Relaxed structures: AuZn

Hydrostatic pressure was applied to AuZn. The atoms and the lattice relaxed at each pressure.

AuZn (Pm-3m), at 4 GPa, relaxed in PBEsol (VASP):
{"group": "Pm-3m", "cell": {"a": 3.102}, "sites": [["Au", "1a", 0, 0, 0], ["Zn", "1b", 0.5, 0.5, 0.5]]}

AuZn (Pm-3m), at 4 GPa, relaxed in PBE (Quantum ESPRESSO):
{"group": "Pm-3m", "cell": {"a": 3.149}, "sites": [["Au", "1a", 0, 0, 0], ["Zn", "1b", 0.5, 0.5, 0.5]]}

AuZn (Pm-3m), at 4 GPa, relaxed in r2SCAN (GPAW):
{"group": "Pm-3m", "cell": {"a": 3.129}, "sites": [["Au", "1a", 0, 0, 0], ["Zn", "1b", 0.5, 0.5, 0.5]]}

AuZn (Pm-3m), at 8 GPa, relaxed in PBEsol (VASP):
{"group": "Pm-3m", "cell": {"a": 3.078}, "sites": [["Au", "1a", 0, 0, 0], ["Zn", "1b", 0.5, 0.5, 0.5]]}

AuZn (Pm-3m), at 8 GPa, relaxed in PBE (Quantum ESPRESSO):
{"group": "Pm-3m", "cell": {"a": 3.121}, "sites": [["Au", "1a", 0, 0, 0], ["Zn", "1b", 0.5, 0.5, 0.5]]}

AuZn (Pm-3m), at 8 GPa, relaxed in r2SCAN (GPAW):
{"group": "Pm-3m", "cell": {"a": 3.104}, "sites": [["Au", "1a", 0, 0, 0], ["Zn", "1b", 0.5, 0.5, 0.5]]}

AuZn (Pm-3m), at 12 GPa, relaxed in PBEsol (VASP):
{"group": "Pm-3m", "cell": {"a": 3.057}, "sites": [["Au", "1a", 0, 0, 0], ["Zn", "1b", 0.5, 0.5, 0.5]]}

AuZn (Pm-3m), at 12 GPa, relaxed in PBE (Quantum ESPRESSO):
{"group": "Pm-3m", "cell": {"a": 3.097}, "sites": [["Au", "1a", 0, 0, 0], ["Zn", "1b", 0.5, 0.5, 0.5]]}

AuZn (Pm-3m), at 12 GPa, relaxed in r2SCAN (GPAW):
{"group": "Pm-3m", "cell": {"a": 3.082}, "sites": [["Au", "1a", 0, 0, 0], ["Zn", "1b", 0.5, 0.5, 0.5]]}
